Relaxed structures: Pt5ZnP

One point defect at a time was put into Pt5ZnP: Zn-on-P antisite; Zn-on-Pt antisite (12-fold site); Pt interstitial. The perfect cell has 28 atoms. Its lattice was held, and the atoms relaxed.

Pt5ZnP (P4/mmm), relaxed in PBE (VASP):
{"group": "P4/mmm", "cell": {"a": 3.92, "c": 6.99}, "sites": [["P", "1b", 0, 0, 0.5], ["Pt", "1a", 0, 0, 0], ["Pt", "4i", 0, 0.5, 0.2916], ["Zn", "1c", 0.5, 0.5, 0]]}

A neutral Zn-on-P antisite in Pt5ZnP (P4/mmm), 28-atom cell, relaxed in PBE (VASP):
{"group": "I4/mmm", "cell": {"a": 7.841, "c": 13.98}, "sites": [["P", "2b", 0, 0, 0.5], ["P", "4c", 0, 0.5, 0], ["Pt", "4d", 0, 0.5, 0.25], ["Pt", "4e", 0, 0, 0.2491], ["Pt", "16n", 0, 0.2484, 0.3957], ["Pt", "16n", 0, 0.2553, 0.1084], ["Zn", "2a", 0, 0, 0], ["Zn", "8f", 0.25, 0.25, 0.25]]}

A neutral Zn-on-Pt antisite (12-fold site) in Pt5ZnP (P4/mmm), 28-atom cell, relaxed in PBE (VASP):
{"group": "I4/mmm", "cell": {"a": 7.841, "c": 13.98}, "sites": [["P", "4d", 0, 0.5, 0.25], ["P", "4e", 0, 0, 0.2478], ["Pt", "2b", 0, 0, 0.5], ["Pt", "4c", 0, 0.5, 0], ["Pt", "16n", 0, 0.248, 0.141], ["Pt", "16n", 0, 0.2512, 0.352], ["Zn", "2a", 0, 0, 0], ["Zn", "8h", 0.244, 0.244, 0.5]]}

A neutral Pt interstitial in Pt5ZnP (P4/mmm), 28-atom cell, relaxed in PBE (VASP):
29
Lattice="0 7.8408 0 -7.8408 0 0 3.9204 3.9204 6.9901" pbc="T T T"
Zn -5.881 1.958 0.013
Zn -5.881 5.751 0.005
Zn -1.96 2.083 0.094
Pt -7.466 7.787 0.062
Pt -4.295 7.787 0.062
Zn -1.96 5.595 0.207
Pt -5.881 3.736 1.737
Pt -1.96 7.788 1.885
Pt -3.94 1.871 2.036
Pt 0.019 1.871 2.036
Pt -1.96 3.799 2.061
Pt -3.887 5.826 2.056
Pt -0.034 5.826 2.056
Pt -5.881 7.739 2.26
P -3.923 3.83 3.437
P 0.003 3.83 3.437
P -3.847 7.831 3.505
P -0.073 7.831 3.505
Pt 1.96 5.218 3.857
Pt -1.96 3.801 4.825
Pt -1.96 8.053 4.891
Pt -4.051 9.853 4.943
Pt 0.131 9.853 4.943
Pt -3.654 5.916 5.048
Pt -0.266 5.916 5.048
Pt 1.96 7.766 4.99
Pt 1.96 3.778 5.951
Pt -3.944 7.844 6.943
Pt 0.024 7.844 6.943
